Triclinic Sn2SSeTe2 from first principles

Sn2SSeTe2 was derived from Sn2SSeTe2 (C2; itself made from SnS2 by substitution) by rearranging the S and Se atoms into a pattern of space group P1.

How was it computed?
We optimised the atoms and lattice with plane-wave PBEsol in VASP. We then ran the hybrid HSE06 (VASP) on the result.

Computing times, on virtual CPUs of a shared Intel Xeon server
Method | k-points | One run
PBEsol (VASP) | 3×3×2 | not given
r2SCAN (GPAW) | 3×3×2 | 57 min on 8 CPUs
B3PW91 (VASP) | 2×2×1 | not given
HSE06 (VASP) | 2×2×1 | not given
One run is the wall time to compute the 24-atom cell from scratch, at fixed geometry with those k-points, plus any analysis of its bands, orbitals and charges, which differs between methods.

A machine-learned potential finds that this structure, once disturbed, distorts and gains at least 40 meV per atom. Spin-orbit coupling is left out of the properties listed below, though the crystal holds Te. The formation energy's elemental references include the S8 molecule.

Where are the atoms?
The crystal is triclinic (P1). Its primitive cell in POSCAR format:
Sn2SSeTe2
1.0
2.5988 6.2879 -4.0375
-2.5993 6.2822 4.0286
7.9528 -0.0076 10.1673
S Se Sn Te
4 4 8 8
Direct
0.6761 0.6712 0.5003
0.9265 0.92 0.998
0.1724 0.176 0.4999
0.1623 0.6629 0.5027
0.4073 0.4116 0.0019
0.4248 0.9174 0.0014
0.6713 0.1714 0.497
0.9137 0.4204 0.9986
0.9943 0.0934 0.129
0.2451 0.352 0.6276
0.5012 0.5936 0.1353
0.7487 0.8463 0.6289
0.8559 0.7409 0.3746
0.1004 0.9937 0.8696
0.3414 0.2532 0.3688
0.5874 0.5027 0.8662
0.8248 0.1141 0.3026
0.0702 0.3688 0.7988
0.3227 0.6254 0.3025
0.5735 0.8733 0.799
0.6172 0.3265 0.6973
0.874 0.5713 0.2014
0.1215 0.8219 0.6977
0.3673 0.072 0.2009

What does the calculation predict?
Method | Band gap (eV) | Formation energy (eV/atom) | Volume per atom (Å³) | Harmonic-mean electron mass (m_e)
PBEsol | 0.44 | −0.174 | 30.64 | 0.099
HSE06 | 1.06 | n/a | n/a | n/a

In PBEsol the gap is indirect; the valence edge is mainly Te p and Se p; the conduction edge is mainly Te p and Sn s. The hybrid B3PW91 in the program VASP disagrees on the band gap, giving 1.39 eV. The machine-learned potential PET-OMat-S has no result, as it relaxes the crystal to another structure.

What is known of its stability?
In PBEsol another ordering, of space group P2, lies 2 meV/atom lower.